Magnetic moments of Rh3FeO6 (Cmmm)

The starting structure is that of CoPt3O6 (Cmmm), with Co replaced by Fe, and Pt replaced by Rh.

Method
VASP relaxed the atoms and the lattice in PBE+U, with PBE PAW potentials (O, Fe_pv, Rh_pv), a 520 eV cutoff, Gaussian smearing of 0.05 eV, U = 5.3 eV on Fe d and 4×4×7 k-points along the computed cell's own vectors. r2SCAN was run once at that geometry, with no U, from the same starting spins. The spins are collinear and spin–orbit coupling is left out, so no moment has an orbital part. An atom's moment is the part within a sphere round it, so the atoms' moments needn't add up to the cell's. In a test, such moments on V to Ni lay typically 0.2 to 0.4 μB from measured ordered moments. In a test, a search of spin orders like the one below ended with antiparallel spins for three in four known antiferromagnets, and with parallel ones for seven in eight ferromagnets.

Computing times, on virtual CPUs of a shared Intel Xeon server
Method | k-points | Work | Runs | Total CPU time
PBE+U (VASP) | 4×4×7 | 1 cell of 10 atoms, relaxed | 11 | 6.3 h
r2SCAN (VASP) | 4×4×7 | 1 cell of 10 atoms, fixed geometry | 1 | 12 min
A total includes any relaxation, mostly from another method's geometry, and further runs for band edges, spin states, other properties or references, whose cells and meshes can differ.

A machine-learned potential finds that the relaxed structure, once disturbed, distorts and gains about 17 meV per atom or more. In a metal, r2SCAN tends to overstate moments. The PBE+U formation energy is against the pure elements, each relaxed by the same method but with no U on Fe. It includes the fitted corrections of Wang et al. (2021) that the Materials Project uses: −0.687 eV for each O and −2.256 eV for each Fe. In a test on known compounds, such values lay typically 0.05 eV per atom from measured enthalpies, and over 0.18 in one case of ten. It doesn't show whether the crystal is stable against other compounds.

Results
Property | Method and value
Net spin moment of the 10-atom cell | PBE+U gives 3.55 μB, r2SCAN gives 4.43 μB
Formation energy | PBE+U gives −1.257 eV/atom
Volume | PBE+U gives 11.26 Å³ per atom

In PBE+U the state given has parallel spins, and no gap or one of under 0.1 eV. Its spins started with sizes of 5 μB on Fe and 1 μB on Rh. The crystal was first relaxed from a start with parallel spins, and two other patterns of signs were then tried at that geometry. The first state is the one given. The nearest other had antiparallel spins that cancel, and lay 6 meV per atom of Fe above it. So small a difference leaves the true order open. The relaxation kept the symmetry of the atoms and their starting spins. Any distortions of under 0.02 Å were then averaged out. r2SCAN reached another spin state than PBE+U did.

Structure
The crystal is orthorhombic (Cmmm). Its 10-atom cell in fractional coordinates:
a, b, c = 6.207, 6.207, 3.091 Å; α, β, γ = 90°, 90°, 109.05°
O 0.6476 0.3524 0
O 0.3524 0.6476 0
O 0.9464 0.6774 0.5
O 0.0536 0.3226 0.5
O 0.6774 0.9464 0.5
O 0.3226 0.0536 0.5
Fe 0.5 0.5 0.5
Rh 0 0 0.5
Rh 0 0.5 0
Rh 0.5 0 0

Spin moments in μB, in the same order of atoms:
PBE+U: −0.03 −0.03 0.00 0.00 0.00 0.00 3.71 0.04 −0.11 −0.11
r2SCAN: 0.15 0.15 0.03 0.03 0.03 0.03 3.93 −0.17 0.06 0.06